MgCdAs4 (P2221)

This crystal was built from CdAs2 (I4122) by making a 2 + 2 superlattice of Cd and Mg (001) planes.

We optimised the atoms and lattice with plane-wave r2SCAN in VASP, keeping the symmetry. We then ran the hybrid HSE06 (VASP) on the result.

Computing times, on virtual CPUs of a shared Intel Xeon server
Method | k-points | One run
r2SCAN (VASP) | 5×3×3 | not given
GLLB-SC (GPAW) | 5×3×3 | 93 s on 2 CPUs
HSE06 (VASP) | 3×2×2 | not given
One run is the wall time to compute the 12-atom cell from scratch, at fixed geometry with those k-points, plus any analysis of its bands, orbitals and charges, which differs between methods.

For the thermal conductivity, force constants were fitted to randomly displaced supercells, with k-meshes of their own, for the phonons' Boltzmann equation with three-phonon, four-phonon and isotope scattering. The crystal is perfect, ordered and at its 0 K volume, and conduction and scattering by electrons are left out. With r2SCAN or PBEsol, half of about 90 measured crystals came within a fifth and nine in ten within a factor of 2, not counting the softest and most anharmonic, for which no value is given. Where no program gave Born charges under r2SCAN, PBEsol's were used, which in eleven tests changed a value by up to 4%. A random alloy can conduct several times less than an ordered one, and tens of times less if its masses differ widely. A learned potential lacks long-range dipole forces, and is typically 10 to 25% from DFT.

data_MgCdAs4
_symmetry_space_group_name_H-M 'P2221'
_symmetry_Int_Tables_number 17
_cell_length_a 4.655
_cell_length_b 7.957
_cell_length_c 8.035
_cell_angle_alpha 90
_cell_angle_beta 90
_cell_angle_gamma 90
loop_
_atom_site_label
_atom_site_fract_x
_atom_site_fract_y
_atom_site_fract_z
As1 0 0.437 0.25
As2 0.5 0.0525 0.25
As3 0.2489 0.2452 0.0608
Mg1 0.8682 0 0
Cd1 0.6208 0.5 0

Method | Band gap (eV) | Formation energy (eV/atom) | Volume per atom (Å³) | Mean lattice thermal conductivity at 300 K (W/(m K))
r2SCAN | 1.12 | −0.290 | 24.80 | 3.56
HSE06 | 1.44 | n/a | n/a | n/a

In r2SCAN the gap is direct in this ordered cell; the valence edge is mainly As p; the conduction edge is mainly Cd s and As s. The machine-learned potential PET-OMat-S disagrees on the mean lattice thermal conductivity at 300 K, giving 1.87 W/(m K). PBEsol in the program VASP disagrees on the band gap, giving 0.72 eV.

At 0 K, r2SCAN finds no imaginary vibration at the zone centre.